Relaxed structures: Cu6MnO8

In Cu6MnO8, one Cu atom in 12 was replaced by Li, Al or Bi. All runs used one cell of 30 atoms, in which the atoms and the lattice relaxed.

Cu6MnO8 (I4/mmm), spin-polarized, relaxed in r2SCAN:
{"group": "I4/mmm", "cell": {"a": 6.388, "c": 9.03}, "sites": [["Cu", "4c", 0, 0.5, 0], ["Cu", "8f", 0.25, 0.25, 0.25], ["Mn", "2a", 0, 0, 0], ["O", "16n", 0, 0.2795, 0.1398]]}

Cu6MnO8 (started in I4/mmm), spin-polarized, relaxed in PBEsol (doubtful):
{"group": "Fm-3m", "cell": {"a": 8.994}, "sites": [["Cu", "24d", 0, 0.25, 0.25], ["Mn", "4a", 0, 0, 0], ["O", "32f", 0.1378, 0.1378, 0.1378]]}

Li substituting for Cu in Cu6MnO8 (I4/mmm), 1 in 12, spin-polarized, relaxed in r2SCAN:
{"group": "C2/m", "cell": {"a": 9.044, "b": 8.997, "c": 9.038, "beta": 95.24}, "sites": [["Cu", "2b", 0, 0.5, 0], ["Cu", "2c", 0, 0, 0.5], ["Cu", "2d", 0, 0.5, 0.5], ["Cu", "4e", 0.25, 0.25, 0], ["Cu", "4f", 0.25, 0.25, 0.5], ["Cu", "8j", 0.0033, 0.2509, 0.2499], ["Li", "2a", 0, 0, 0], ["Mn", "4i", 0.2478, 0, 0.2458], ["O", "8j", 0.1004, 0.3622, 0.8987], ["O", "8j", 0.1021, 0.1367, 0.399], ["O", "8j", 0.12, 0.3594, 0.6215], ["O", "8j", 0.1275, 0.145, 0.1258]]}

Li substituting for Cu in Cu6MnO8 (I4/mmm), 1 in 12, spin-polarized, relaxed in PBEsol (doubtful):
{"group": "C2/m", "cell": {"a": 9.007, "b": 8.935, "c": 9.005, "beta": 93.9}, "sites": [["Cu", "2b", 0, 0.5, 0], ["Cu", "2c", 0, 0, 0.5], ["Cu", "2d", 0, 0.5, 0.5], ["Cu", "4e", 0.25, 0.25, 0], ["Cu", "4f", 0.25, 0.25, 0.5], ["Cu", "8j", 0.0031, 0.2515, 0.2501], ["Li", "2a", 0, 0, 0], ["Mn", "4i", 0.2465, 0, 0.245], ["O", "8j", 0.1044, 0.3626, 0.8945], ["O", "8j", 0.1062, 0.1364, 0.395], ["O", "8j", 0.1189, 0.3611, 0.6204], ["O", "8j", 0.1264, 0.1428, 0.125]]}

Al substituting for Cu in Cu6MnO8 (I4/mmm), 1 in 12, spin-polarized, relaxed in r2SCAN:
{"group": "C2/m", "cell": {"a": 9.045, "b": 9.107, "c": 9.045, "beta": 96.13}, "sites": [["Al", "2b", 0, 0.5, 0], ["Cu", "2a", 0, 0, 0], ["Cu", "2c", 0, 0, 0.5], ["Cu", "2d", 0, 0.5, 0.5], ["Cu", "4e", 0.25, 0.25, 0], ["Cu", "4f", 0.25, 0.25, 0.5], ["Cu", "8j", 0.0008, 0.2494, 0.751], ["Mn", "4i", 0.2498, 0, 0.2516], ["O", "8j", 0.0968, 0.3658, 0.9036], ["O", "8j", 0.0991, 0.1375, 0.401], ["O", "8j", 0.1219, 0.1396, 0.1222], ["O", "8j", 0.1223, 0.359, 0.6212]]}

Al substituting for Cu in Cu6MnO8 (I4/mmm), 1 in 12, spin-polarized, relaxed in PBEsol (doubtful):
{"group": "C2/m", "cell": {"a": 8.984, "b": 9.067, "c": 8.981, "beta": 93.96}, "sites": [["Al", "2b", 0, 0.5, 0], ["Cu", "2a", 0, 0, 0], ["Cu", "2c", 0, 0, 0.5], ["Cu", "2d", 0, 0.5, 0.5], ["Cu", "4e", 0.25, 0.25, 0], ["Cu", "4f", 0.25, 0.25, 0.5], ["Cu", "8j", 0.0007, 0.25, 0.2491], ["Mn", "4i", 0.2477, 0, 0.2529], ["O", "8j", 0.1015, 0.3655, 0.8989], ["O", "8j", 0.1053, 0.1367, 0.3943], ["O", "8j", 0.1188, 0.3617, 0.6191], ["O", "8j", 0.1195, 0.1374, 0.1191]]}

Bi substituting for Cu in Cu6MnO8 (I4/mmm), 1 in 12, spin-polarized, relaxed in r2SCAN:
30
Lattice="-4.5768 0.0294 4.5537 -4.5768 -0.0294 -4.5537 0 -9.0961 -0.0586" pbc="T T T"
O -5.873 -7.763 -3.102
O -3.294 -7.763 -3.102
Cu -4.583 -2.22 -2.543
Bi -4.583 -7.397 -1.471
O -5.856 -3.161 -1.542
O -3.31 -3.161 -1.542
O -7.878 -7.938 -1.123
O -1.289 -7.938 -1.123
O -5.904 -5.652 -1.082
O -3.262 -5.652 -1.082
Cu -6.875 -2.264 -0.24
Cu -2.292 -2.264 -0.24
Mn -4.583 -4.454 -0.054
Cu -6.953 -6.728 0.178
Cu -2.213 -6.728 0.178
O -5.869 -3.335 1.02
O -3.298 -3.335 1.02
O -7.856 -1.156 0.994
O -1.31 -1.156 0.994
O -5.848 -5.85 1.461
O -3.319 -5.85 1.461
Cu -4.583 -2.311 2.014
Cu -6.869 -4.494 2.226
Cu -2.297 -4.494 2.226
Cu -6.798 -0.017 2.199
Cu -2.369 -0.017 2.199
Cu -4.583 -6.857 2.438
O -5.827 -1.371 3.008
O -3.339 -1.371 3.008
Mn -4.583 -0.016 4.473

Bi substituting for Cu in Cu6MnO8 (I4/mmm), 1 in 12, spin-polarized, relaxed in PBEsol (doubtful):
30
Lattice="-4.5511 0.0131 4.5344 -4.5511 -0.0131 -4.5344 0 -9.0417 -0.0261" pbc="T T T"
O -5.836 -7.767 -3.17
O -3.279 -7.767 -3.17
Cu -4.557 -2.214 -2.471
Bi -4.557 -7.387 -1.476
O -5.8 -3.167 -1.453
O -3.314 -3.167 -1.453
O -7.846 -7.86 -1.149
O -1.269 -7.86 -1.149
O -5.876 -5.61 -1.077
O -3.239 -5.61 -1.077
Cu -6.831 -2.247 -0.179
Cu -2.284 -2.247 -0.179
Mn -4.557 -4.443 -0.035
Cu -6.922 -6.686 0.143
Cu -2.193 -6.686 0.143
O -5.822 -3.309 1.056
O -3.293 -3.309 1.056
O -7.836 -1.192 1.052
O -1.279 -1.192 1.052
O -5.802 -5.798 1.408
O -3.313 -5.798 1.408
Cu -4.557 -2.29 2.076
Cu -6.828 -4.467 2.228
Cu -2.287 -4.467 2.228
Cu -6.755 -0.027 2.193
Cu -2.359 -0.027 2.193
Cu -4.557 -6.78 2.395
O -5.782 -1.32 3.091
O -3.333 -1.32 3.091
Mn -4.557 -0.015 4.457
